Computed properties of Y3Sc3In2N8 (P2/m)

The starting structure is that of ScN (Fm-3m), with 3/8 of the Sc replaced by Y and 1/4 of the Sc replaced by In in one ordered arrangement.

Method
The geometry is from PBEsol (VASP, 520 eV cutoff) under symmetry constraints. Single-point runs followed with the hybrid HSE06 (VASP). Values from the machine-learned potential MACE-MPA-0 follow a separate relaxation.

Computing times, on virtual CPUs of a shared Intel Xeon server
Method | k-points | One run
PBEsol (VASP) | 4×7×2 | 4 min on 2 CPUs
r2SCAN (VASP) | 4×7×2 | 2.7 min on 6 CPUs
mBEEF (VASP) | 4×7×2 | 2.7 min on 6 CPUs
HSE06 (VASP) | 3×4×1 | 6.6 min on 12 CPUs
DSH (VASP) | 3×4×1 | 11 min on 12 CPUs
MACE-MPA-0 | n/a | 1 s on 1 CPU
One run is the wall time to compute the 16-atom cell from scratch, at fixed geometry with those k-points, plus any analysis of its bands, orbitals and charges, which differs between methods. One run of DSH (VASP) leaves out the run for its permittivity.

Properties
Band gap (eV): PBEsol gives 0.70, HSE06 gives 1.85
Formation energy (eV/atom): PBEsol gives −1.401, MACE-MPA-0 gives −1.278
Volume per atom (Å³): PBEsol gives 12.72, MACE-MPA-0 gives 13.04
Bulk modulus (GPa): PBEsol gives 185, MACE-MPA-0 gives 166
Shear modulus (GPa): PBEsol gives 114, MACE-MPA-0 gives 114

In PBEsol the gap is direct; the valence edge is mainly N p; the conduction edge is mainly Sc d and Y d.

Stability
At 0 K, PBEsol in the program Quantum ESPRESSO finds no imaginary vibration at the zone centre.

Structure
data_Y3Sc3In2N8
_symmetry_space_group_name_H-M 'P2/m'
_symmetry_Int_Tables_number 10
_cell_length_a 5.711
_cell_length_b 3.312
_cell_length_c 10.893
_cell_angle_alpha 90
_cell_angle_beta 98.89
_cell_angle_gamma 90
loop_
_atom_site_label
_atom_site_fract_x
_atom_site_fract_y
_atom_site_fract_z
N1 0.624 0 0.3654
N2 0.1135 0.5 0.3717
N3 0.1219 0 0.8765
N4 0.3734 0.5 0.1221
Sc1 0 0.5 0
Sc2 0.7495 0.5 0.246
Y1 0.2466 0 0.2455
Y2 0.5 0.5 0.5
In1 0 0 0.5
In2 0.5 0 0